Cubic Cd3Sn from first principles

This crystal was built from In3Sn (Pmmm) by replacing In by Cd.

Structure relaxed by PBEsol in our DFT code. Relaxed separately: the hybrid HSE06 (our DFT code) and the machine-learned potential PET-OMat-S.

Computing times, on virtual CPUs of a shared AMD EPYC server
Method | k-points | One run
PBEsol (our DFT code) | 9×9×9 | 24 s on 1 CPU
r2SCAN (our DFT code) | 9×9×9 | 20 s on 1 CPU
MS-B86bl (VASP) | 9×9×9 | not given
HSE06 (our DFT code) | 7×7×7 | 28 s on 4 CPUs
HISS (our DFT code) | 7×7×7 | 27 s on 4 CPUs
PET-OMat-S | n/a | under 1 s on 1 CPU
One run is the wall time to compute the 4-atom cell from scratch, at fixed geometry with those k-points, plus any analysis of its bands, orbitals and charges, which differs between methods.

The plasma energy is the unscreened one, from the bands' slopes on the Fermi surface, which was sampled on a fine grid of its own, and not on the k-mesh. It is not the plasmon's energy, which is shifted by transitions between bands. Among metals that have been measured, Drude fits to optical data mostly come within 10% of such values for simple and noble metals. They are up to about 40% lower for transition metals and their compounds, and lower still for strongly correlated ones. The product ρλ of resistivity and mean free path follows from the Fermi surface alone, which was sampled on a fine grid of its own, and not on the k-mesh. It assumes one mean free path λ for all electrons, and gives neither ρ nor λ by itself. The smaller it is, the less resistivity a thin film's or wire's surfaces add. As a guide to real films it is rough: among metals that have been measured, fits to resistivity against thickness match it for some, and are larger for most, at times tenfold. HSE06 tends to make a metal's bands too wide and its moments too large, so a GGA is often nearer to measurement.

Cubic, Pm-3m (No. 221), with a = 4.494 Å
Cd 3c (0, 1/2, 1/2)
Sn 1a (0, 0, 0)

At 0 K, PBEsol finds no imaginary vibration in a supercell of 108 atoms, though PET-OMat-S finds almost no stiffness against one strain. In PBEsol it is unstable against its elements.

Method | Formation energy (eV/atom) | Volume per atom (Å³) | Drude plasma energy (mean over directions), in eV | Resistivity times mean free path, ρλ (mean over directions), in 10⁻¹⁶ Ω m²
PBEsol | 0.042 | 22.69 | 9.45 | 7.69
HSE06 | 0.060 | 23.82 | n/a | n/a
PET-OMat-S | 0.041 | 24.57 | n/a | n/a

It has no band gap in PBEsol, and the states at the Fermi level are mainly Sn p, Cd s and Cd p. It has none in HSE06 or HISS either.